Relaxed structures: InGaO3

In InGaO3, every Ga atom was replaced by Al or Sc. Each began in the structure of InGaO3, and the atoms and the lattice relaxed within its symmetry.

InScO3 (R32), held on the lattice of InGaO3, relaxed in PBEsol (VASP):
{"group": "R32", "cell": {"a": 5.285, "c": 13.91}, "sites": [["In", "6c", 0, 0, 0.3915], ["O", "9d", 0, 0.2866, 0], ["O", "9e", 0, 0.6939, 0.5], ["Sc", "6c", 0, 0, 0.1079]]}
